Relaxed structures: RbAmCO5

The amount of Zr in RbAmCO5 was varied, by putting it in place of one Am atom in cells of 48 and 32 atoms. In each cell the atoms and the lattice relaxed.

Zr substituting for Am in RbAmCO5 (P63/mmc), 16.7% Zr, spin-polarized, relaxed in PBEsol:
{"group": "P-62m", "cell": {"a": 8.707, "c": 11.136}, "sites": [["Am", "2c", "1/3", "2/3", 0], ["Am", "3g", 0, 0.336, 0.5], ["C", "1b", 0, 0, 0.5], ["C", "2d", "1/3", "2/3", 0.5], ["C", "3f", 0, 0.3247, 0], ["O", "2e", 0, 0, 0.1738], ["O", "3f", 0, 0.4726, 0], ["O", "3g", 0, 0.8523, 0.5], ["O", "4h", "1/3", "2/3", 0.1604], ["O", "6i", 0, 0.3373, 0.3396], ["O", "6j", 0.1468, 0.3231, 0], ["O", "6k", 0.1864, 0.6681, 0.5], ["Rb", "6i", 0, 0.695, 0.2447], ["Zr", "1a", 0, 0, 0]]}

Zr substituting for Am in RbAmCO5 (P63/mmc), 16.7% Zr, spin-polarized, relaxed in r2SCAN:
{"group": "P-62m", "cell": {"a": 8.799, "c": 10.84}, "sites": [["Am", "2d", "1/3", "2/3", 0.5], ["Am", "3f", 0, 0.3359, 0], ["C", "1a", 0, 0, 0], ["C", "2c", "1/3", "2/3", 0], ["C", "3g", 0, 0.3229, 0.5], ["O", "2e", 0, 0, 0.3223], ["O", "3f", 0, 0.8542, 0], ["O", "3g", 0, 0.4689, 0.5], ["O", "4h", "1/3", "2/3", 0.3352], ["O", "6i", 0, 0.3379, 0.1644], ["O", "6j", 0.1885, 0.6686, 0], ["O", "6k", 0.1448, 0.3209, 0.5], ["Rb", "6i", 0, 0.6878, 0.2539], ["Zr", "1b", 0, 0, 0.5]]}

Zr substituting for Am in RbAmCO5 (P63/mmc), 16.7% Zr, spin-polarized, relaxed in HSE06:
{"group": "P-62m", "cell": {"a": 8.85, "c": 11.203}, "sites": [["Am", "2d", "1/3", "2/3", 0.5], ["Am", "3f", 0, 0.6645, 0], ["C", "1a", 0, 0, 0], ["C", "2c", "1/3", "2/3", 0], ["C", "3g", 0, 0.682, 0.5], ["O", "2e", 0, 0, 0.3318], ["O", "3f", 0, 0.1444, 0], ["O", "3g", 0, 0.538, 0.5], ["O", "4h", "1/3", "2/3", 0.3428], ["O", "6i", 0, 0.6639, 0.1584], ["O", "6j", 0.1909, 0.5205, 0], ["O", "6k", 0.1428, 0.8279, 0.5], ["Rb", "6i", 0, 0.3201, 0.2481], ["Zr", "1b", 0, 0, 0.5]]}
